Tetragonal V2RuPt from first principles

V2RuPt was built from V2IrPt (P4/mmm) by replacing Ir by Ru.

Method
We optimised the atoms and lattice with plane-wave PBEsol in our DFT code, keeping the symmetry.

Computing times, on virtual CPUs of a shared AMD EPYC server
Method | k-points | One run
PBEsol (our DFT code) | 14×14×5 | 19 s on 1 CPU
r2SCAN (our DFT code) | 14×14×5 | 35 s on 1 CPU
HSE06 (our DFT code) | 11×11×4 | 80 s on 2 CPUs
HSE12s+SOC (our DFT code) | 11×11×4 | 7 min on 8 CPUs
RPA@r2SCAN (VASP) | n/a | not given
One run is the wall time to compute the 4-atom cell from scratch, at fixed geometry with those k-points, plus any analysis of its bands, orbitals and charges, which differs between methods. The RPA's time for a cell covers about twenty starts of its program, on the primitive cell and several k-meshes, which count as one run.

The plasma energy is the unscreened one, from the bands' slopes on the Fermi surface, which was sampled on a fine grid of its own, and not on the k-mesh. It is not the plasmon's energy, which is shifted by transitions between bands. Among metals that have been measured, Drude fits to optical data mostly come within 10% of such values for simple and noble metals. They are up to about 40% lower for transition metals and their compounds, and lower still for strongly correlated ones. The mean over directions is a root mean square, and can be far from the value in any one direction: here the values in the basal plane and along c differ by a factor of up to 1.6. Spin-orbit coupling can matter with Pt: in tests on metals with 5d elements, it lowered the plasma energy by 5% typically and 17% at most. The product ρλ of resistivity and mean free path follows from the Fermi surface alone, which was sampled on a fine grid of its own, and not on the k-mesh. It assumes one mean free path λ for all electrons, and gives neither ρ nor λ by itself. The smaller it is, the less resistivity a thin film's or wire's surfaces add. As a guide to real films it is rough: among metals that have been measured, fits to resistivity against thickness match it for some, and are larger for most, at times tenfold. The mean over directions is a harmonic one, and can be far from the value in any one direction: here the values in the basal plane and along c differ by a factor of up to 3.0. Spin-orbit coupling can matter with Pt: in tests on W and Pt, it raised ρλ by 10 to 25%.

Properties
Property | PBEsol
Formation energy (eV/atom) | −0.348
Volume per atom (Å³) | 13.56
Drude plasma energy (mean over directions), in eV | 5.66
Resistivity times mean free path, ρλ (mean over directions), in 10⁻¹⁶ Ω m² | 6.42

It has no band gap in PBEsol, and the states at the Fermi level are mainly V d. It has none in HSE06 or HSE12s+SOC either.

Stability
At 0 K, PBEsol finds an imaginary vibration in a supercell of 200 atoms, which may only come from too few k-points, though PBEsol in the program GPAW finds no imaginary vibration at the zone centre. The RPA's numerical error is about 5 meV per atom in a crystal with a clear gap and 15 in one without, or at times three times that, so it doesn't resolve smaller differences. In RPA@r2SCAN (VASP), at the PBEsol geometry and so with some strain energy, this crystal's formation energy from the elements is −0.362 eV/atom.

Structure
data_V2RuPt
_symmetry_space_group_name_H-M 'P4/mmm'
_symmetry_Int_Tables_number 123
_cell_length_a 2.722
_cell_length_b 2.722
_cell_length_c 7.319
_cell_angle_alpha 90
_cell_angle_beta 90
_cell_angle_gamma 90
loop_
_atom_site_label
_atom_site_fract_x
_atom_site_fract_y
_atom_site_fract_z
V1 0 0 0.237
Ru1 0.5 0.5 0
Pt1 0.5 0.5 0.5